Relaxed structures: AlIn3P4

In AlIn3P4, one Al atom in 4 was replaced by Si, Ge or Hg. All runs used one cell of 32 atoms, in which the atoms and the lattice relaxed.

Si substituting for Al in AlIn3P4 (P-43m), 1 in 4, relaxed in r2SCAN:
{"group": "I-43m", "cell": {"a": 11.585}, "sites": [["Al", "6b", 0, 0, 0.5], ["In", "24g", 0.0012, 0.2494, 0.2494], ["P", "8c", 0.1152, 0.1152, 0.8848], ["P", "24g", 0.119, 0.3803, 0.6197], ["Si", "2a", 0, 0, 0]]}

Si substituting for Al in AlIn3P4 (P-43m), 1 in 4, relaxed in PBEsol:
{"group": "I-43m", "cell": {"a": 11.536}, "sites": [["Al", "6b", 0, 0, 0.5], ["In", "24g", 0.0014, 0.2493, 0.2493], ["P", "8c", 0.1153, 0.1153, 0.8847], ["P", "24g", 0.119, 0.3799, 0.6201], ["Si", "2a", 0, 0, 0]]}

Ge substituting for Al in AlIn3P4 (P-43m), 1 in 4, relaxed in r2SCAN:
{"group": "I-43m", "cell": {"a": 11.621}, "sites": [["Al", "6b", 0, 0, 0.5], ["Ge", "2a", 0, 0, 0], ["In", "24g", 0.0004, 0.251, 0.251], ["P", "8c", 0.1219, 0.1219, 0.8781], ["P", "24g", 0.1187, 0.1187, 0.3805]]}

Ge substituting for Al in AlIn3P4 (P-43m), 1 in 4, relaxed in PBEsol:
{"group": "I-43m", "cell": {"a": 11.572}, "sites": [["Al", "6b", 0, 0, 0.5], ["Ge", "2a", 0, 0, 0], ["In", "24g", 0.0005, 0.2509, 0.2509], ["P", "8c", 0.1217, 0.1217, 0.8783], ["P", "24g", 0.119, 0.119, 0.3803]]}

Hg substituting for Al in AlIn3P4 (P-43m), 1 in 4, relaxed in r2SCAN:
{"group": "I-43m", "cell": {"a": 11.636}, "sites": [["Al", "6b", 0, 0, 0.5], ["Hg", "2a", 0, 0, 0], ["In", "24g", 0.0013, 0.2516, 0.7484], ["P", "8c", 0.1265, 0.1265, 0.8735], ["P", "24g", 0.118, 0.118, 0.3796]]}

Hg substituting for Al in AlIn3P4 (P-43m), 1 in 4, relaxed in PBEsol:
{"group": "I-43m", "cell": {"a": 11.583}, "sites": [["Al", "6b", 0, 0, 0.5], ["Hg", "2a", 0, 0, 0], ["In", "24g", 0.0015, 0.2515, 0.7485], ["P", "8c", 0.1258, 0.1258, 0.8742], ["P", "24g", 0.1183, 0.1183, 0.3793]]}
